Relaxed structures: Ni3Fe

In Ni3Fe, every Fe atom was replaced by Mn or Pt. Each began in the structure of Ni3Fe, and the atoms and the lattice relaxed within its symmetry.

Ni3Pt (Pm-3m), held on the lattice of Ni3Fe, spin-polarized, relaxed in PBEsol (VASP):
{"group": "Pm-3m", "cell": {"a": 3.488}, "sites": [["Ni", "3c", 0, 0.5, 0.5], ["Pt", "1a", 0, 0, 0]]}

Ni3Pt (Pm-3m), held on the lattice of Ni3Fe, spin-polarized, relaxed in r2SCAN (VASP) (doubtful):
{"group": "Pm-3m", "cell": {"a": 3.515}, "sites": [["Ni", "3c", 0, 0.5, 0.5], ["Pt", "1a", 0, 0, 0]]}
